Computed properties of Ba3Sr2Pt (Immm)

The starting structure is a calculated one from the Alexandria database (agm005832546).

How was it computed?
Our DFT code relaxed the cell in r2SCAN, with our DFT code's soft PAW datasets, plane waves to 500 eV, Gaussian smearing of 0.1 eV. That geometry also served for the hybrid HSE06 (our DFT code). A copy was also relaxed with PBEsol (our DFT code) and the machine-learned potential SevenNet-l3i5.

Computing times, on virtual CPUs of a shared AMD EPYC server
Method | k-points | One run
r2SCAN (our DFT code) | 9×9×9 | 2.3 min on 2 CPUs
r2SCAN (VASP) | 9×9×9 | not given
PBEsol (our DFT code) | 9×9×9 | 95 s on 1 CPU
v2-sregTM (VASP) | 9×9×9 | not given
HSE06 (our DFT code) | 9×9×9 | 46 s on 16 CPUs
SevenNet-l3i5 | n/a | under 1 s on 1 CPU
One run is the wall time to compute the 6-atom cell from scratch, at fixed geometry with those k-points, plus any analysis of its bands, orbitals and charges, which differs between methods.

HSE06 tends to make a metal's bands too wide and its moments too large, so a GGA is often nearer to measurement. The density of states is a broadened average over interpolated bands, and can be 20% or more from the value at the Fermi level itself.

Where are the atoms?
The crystal is orthorhombic (Immm). Its primitive cell in extended XYZ format, in Å:
6
Lattice="-4.4993 0 0 0 6.2906 0 2.2497 -3.1453 -11.2922" pbc="T T T"
Sr -2.25 3.145 -6.692
Sr 0 0 -4.6
Ba 0 0 0
Ba -2.25 3.145 -2.166
Ba 0 0 -9.126
Pt 0 3.145 0

What is known of its stability?
At 0 K, PBEsol finds no imaginary vibration at the zone centre.

What does the calculation predict?
Property | r2SCAN | HSE06 | PBEsol | SevenNet-l3i5
Formation energy (eV/atom) | −0.359 | n/a | −0.300 | −0.331
Volume per atom (Å³) | 53.27 | n/a | 49.28 | 54.62
Bulk modulus (GPa) | n/a | n/a | 14 | 24
Density of states at E_F (states/eV per atom) | 0.96 | 0.84 | 0.97 | n/a
Shear modulus (GPa) | n/a | n/a | 8 | 9
Debye temperature from elasticity (K) | n/a | n/a | 123 | 130
Highest phonon at Γ (cm⁻¹) | n/a | n/a | 106 | 111

It has no band gap in r2SCAN. It has none in HSE06 either.